Relaxed structures: MgCdZn2TeSe3

Shear strain was applied to MgCdZn2TeSe3 between [010] and [001]. The strain is the decrease of the right angle between them, in hundredths of a radian. Indices refer to the conventional cell of the ordered crystal (Cm). On the tetragonal axes of the simpler crystal in which Se and Te aren't told apart, [001] is of the type <111> and [010] is of the type <110>. Only the atoms relaxed in the strained cells.

MgCdZn2TeSe3 (Cm), relaxed in LDA (CP2K):
{"group": "Cm", "cell": {"a": 8.257, "b": 8.315, "c": 7.249, "beta": 124.71}, "sites": [["Cd", "2a", 0.0149, 0.5, 0.0071], ["Mg", "2a", 0.4913, 0.5, 0.0139], ["Se", "2a", 0.1178, 0.5, 0.7265], ["Se", "4b", 0.1354, 0.2472, 0.2689], ["Te", "2a", 0.1107, 0, 0.7313], ["Zn", "4b", 0.4972, 0.239, 0.4917]]}

MgCdZn2TeSe3 (Cm), +0.75% shear strain between [010] and [001], relaxed in r2SCAN (our DFT code):
8
Lattice="-4.1957 4.9299 3.4255 4.2328 4.9615 3.4254 -0.0096 -2.5554 -6.864" pbc="T T T"
Cd 0.017 2.372 -3.337
Se -0.007 -0.179 -2.605
Se -2.134 3.7 -2.521
Se 2.161 3.715 -2.52
Mg 0.007 0.142 -0.056
Zn -2.186 3.613 -0.026
Zn 2.212 3.63 -0.025
Te 0.011 4.849 0.749

MgCdZn2TeSe3 (Cm), +0.75% shear strain between [010] and [001], relaxed in PBEsol (our DFT code):
8
Lattice="-4.1692 4.9042 3.415 4.206 4.9356 3.415 -0.0096 -2.5512 -6.8298" pbc="T T T"
Cd 0.017 2.349 -3.319
Se -0.007 -0.182 -2.601
Se -2.106 3.673 -2.493
Se 2.134 3.687 -2.494
Mg 0.008 0.148 -0.058
Zn -2.171 3.588 -0.018
Zn 2.197 3.606 -0.017
Te 0.01 4.813 0.756

MgCdZn2TeSe3 (Cm), +0.75% shear strain between [010] and [001], relaxed in LDA (CP2K):
8
Lattice="-4.1394 4.8797 3.3975 4.176 4.9109 3.3976 -0.0095 -2.5418 -6.7901" pbc="T T T"
Cd 0.017 2.334 -3.293
Se -0.007 -0.184 -2.594
Se -2.087 3.658 -2.472
Se 2.116 3.671 -2.472
Mg 0.01 0.144 -0.058
Zn -2.159 3.568 -0.016
Zn 2.182 3.586 -0.016
Te 0.009 4.781 0.754

MgCdZn2TeSe3 (Cm), +1.5% shear strain between [010] and [001], relaxed in r2SCAN (our DFT code):
8
Lattice="-4.1771 4.9141 3.4255 4.2514 4.9773 3.4254 -0.0193 -2.5554 -6.864" pbc="T T T"
Cd 0.035 2.372 -3.337
Se -0.013 -0.178 -2.605
Se -2.12 3.692 -2.521
Se 2.175 3.723 -2.52
Mg 0.014 0.141 -0.056
Zn -2.173 3.604 -0.027
Zn 2.225 3.639 -0.025
Te 0.022 4.849 0.749

MgCdZn2TeSe3 (Cm), +1.5% shear strain between [010] and [001], relaxed in PBEsol (our DFT code):
8
Lattice="-4.1507 4.8884 3.415 4.2245 4.9513 3.415 -0.0191 -2.5512 -6.8298" pbc="T T T"
Cd 0.034 2.349 -3.319
Se -0.013 -0.182 -2.601
Se -2.093 3.666 -2.493
Se 2.147 3.694 -2.494
Mg 0.016 0.148 -0.058
Zn -2.159 3.579 -0.018
Zn 2.21 3.615 -0.017
Te 0.02 4.814 0.756

MgCdZn2TeSe3 (Cm), +1.5% shear strain between [010] and [001], relaxed in LDA (CP2K):
8
Lattice="-4.1211 4.864 3.3975 4.1944 4.9265 3.3976 -0.019 -2.5418 -6.7901" pbc="T T T"
Cd 0.034 2.331 -3.295
Se -0.015 -0.185 -2.593
Se -2.071 3.651 -2.471
Se 2.128 3.678 -2.472
Mg 0.019 0.148 -0.057
Zn -2.147 3.558 -0.016
Zn 2.194 3.595 -0.016
Te 0.019 4.782 0.752

MgCdZn2TeSe3 (Cm), +2.25% shear strain between [010] and [001], relaxed in r2SCAN (our DFT code):
8
Lattice="-4.1586 4.8983 3.4255 4.27 4.9931 3.4253 -0.0289 -2.5554 -6.864" pbc="T T T"
Cd 0.052 2.372 -3.337
Se -0.02 -0.178 -2.605
Se -2.107 3.684 -2.521
Se 2.189 3.73 -2.52
Mg 0.021 0.141 -0.056
Zn -2.161 3.596 -0.027
Zn 2.238 3.647 -0.025
Te 0.032 4.85 0.749

MgCdZn2TeSe3 (Cm), +2.25% shear strain between [010] and [001], relaxed in PBEsol (our DFT code):
8
Lattice="-4.1323 4.8727 3.415 4.2429 4.967 3.415 -0.0287 -2.5512 -6.8298" pbc="T T T"
Cd 0.051 2.349 -3.319
Se -0.02 -0.181 -2.601
Se -2.079 3.659 -2.493
Se 2.161 3.701 -2.493
Mg 0.023 0.148 -0.058
Zn -2.146 3.57 -0.018
Zn 2.223 3.624 -0.017
Te 0.03 4.814 0.756

MgCdZn2TeSe3 (Cm), +2.25% shear strain between [010] and [001], relaxed in LDA (CP2K):
8
Lattice="-4.1028 4.8484 3.3975 4.2127 4.9421 3.3976 -0.0285 -2.5418 -6.7901" pbc="T T T"
Cd 0.05 2.33 -3.296
Se -0.02 -0.185 -2.592
Se -2.058 3.643 -2.472
Se 2.14 3.685 -2.472
Mg 0.023 0.149 -0.055
Zn -2.132 3.55 -0.017
Zn 2.209 3.603 -0.015
Te 0.031 4.782 0.752
